Relaxed structures: IrCu3Al5

Films of IrCu3Al5 with (010) faces were cut to different thicknesses. Each has the bulk's composition, and bare surfaces. Indices refer to the conventional cell of the ordered crystal (Imm2). The in-plane lattice was held at the bulk's, and all atoms relaxed.

The (010) surface of IrCu3Al5 (Imm2), 6.5 Å film, relaxed in PBEsol (GPAW):
9
Lattice="2.9041 0 0 0 6.9214 0 0 0 17.6562" pbc="T T F"
Cu 1.452 1.246 6.539
Al 0 3.304 6.492
Al 0 6.035 6.876
Al 1.452 2.319 8.828
Cu 0 4.394 8.828
Ir 1.452 6.726 8.828
Al 0 6.035 10.781
Cu 1.452 1.246 11.118
Al 0 3.304 11.164

The (010) surface of IrCu3Al5 (Imm2), 13.0 Å film, relaxed in PBEsol (GPAW):
18
Lattice="2.9041 0 0 0 6.9214 0 0 0 24.149" pbc="T T F"
Cu 1.452 1.22 6.535
Al 0 3.293 6.47
Al 0 6.032 6.87
Al 1.452 2.316 8.793
Cu 0 4.406 8.786
Ir 1.452 6.745 8.85
Al 0 6.042 10.768
Al 0 3.29 11.004
Cu 1.452 1.262 11.157
Cu 0 4.723 12.992
Al 1.452 6.751 13.145
Al 1.452 2.582 13.381
Ir 0 3.285 15.299
Cu 1.452 0.945 15.363
Al 0 5.777 15.356
Al 1.452 2.571 17.279
Cu 0 4.68 17.614
Al 1.452 6.754 17.679

The (010) surface of IrCu3Al5 (Imm2), 19.5 Å film, relaxed in PBEsol (GPAW):
27
Lattice="2.9041 0 0 0 6.9214 0 0 0 30.6419" pbc="T T F"
Cu 1.452 1.219 6.534
Al 0 3.289 6.478
Al 0 6.033 6.873
Al 1.452 2.315 8.794
Cu 0 4.405 8.785
Ir 1.452 6.745 8.856
Al 0 6.034 10.769
Al 0 3.286 11
Cu 1.452 1.261 11.154
Cu 0 4.711 12.99
Al 1.452 6.745 13.127
Al 1.452 2.593 13.372
Cu 1.452 0.957 15.321
Ir 0 3.285 15.321
Al 0 5.764 15.321
Al 1.452 2.593 17.269
Al 1.452 6.745 17.515
Cu 0 4.711 17.652
Cu 1.452 1.261 19.488
Al 0 3.286 19.642
Al 0 6.034 19.872
Al 1.452 2.315 21.848
Ir 1.452 6.745 21.786
Cu 0 4.405 21.857
Al 0 6.033 23.769
Cu 1.452 1.219 24.107
Al 0 3.289 24.164
